Computed properties of Ti2PtNi (P21/m)

Ti2PtNi was built from Hf2PtNi (P21/m) by replacing Hf by Ti.

We optimised the atoms and lattice with plane-wave r2SCAN in VASP, keeping the symmetry. For comparison we relaxed it with PBEsol (VASP) and the machine-learned potential PET-OMat-S.

Computing times, on virtual CPUs of a shared AMD EPYC server
Method | k-points | One run
r2SCAN (VASP) | 7×8×6 | not given
r2SCAN (GPAW) | 7×8×6 | 8.9 min on 8 CPUs
PBEsol (VASP) | 7×8×6 | not given
mBEEF (VASP) | 7×8×6 | not given
PET-OMat-S | n/a | under 1 s on 1 CPU
One run is the wall time to compute the 8-atom cell from scratch, at fixed geometry with those k-points, plus any analysis of its bands, orbitals and charges, which differs between methods.

The cell's proportions changed by 39% as it relaxed. The properties listed below are for a state with no moment on Ni. The density of states is a broadened average over interpolated bands, and can be 20% or more from the value at the Fermi level itself.

Monoclinic, P21/m (No. 11), with a = 4.811 Å, b = 4.406 Å, c = 5.497 Å, β = 96.4°
Ni 2e (0.325, 1/4, 0.733)
Ti 2e (0.195, 3/4, 0.463), 2e (0.792, 1/4, 0.037)
Pt 2e (0.319, 1/4, 0.239)

Formation energy (eV/atom): r2SCAN gives −0.707, PBEsol gives −0.687, PET-OMat-S gives −0.674
Volume per atom (Å³): r2SCAN gives 14.48, PBEsol gives 14.08, PET-OMat-S gives 14.61
Bulk modulus (GPa): PET-OMat-S gives 165
Density of states at E_F (states/eV per atom): r2SCAN gives 0.88, PBEsol gives 0.92

It has no band gap in r2SCAN, and the states at the Fermi level are mainly Ti d.

At 0 K, PET-OMat-S finds no imaginary vibration in a supercell of 64 atoms.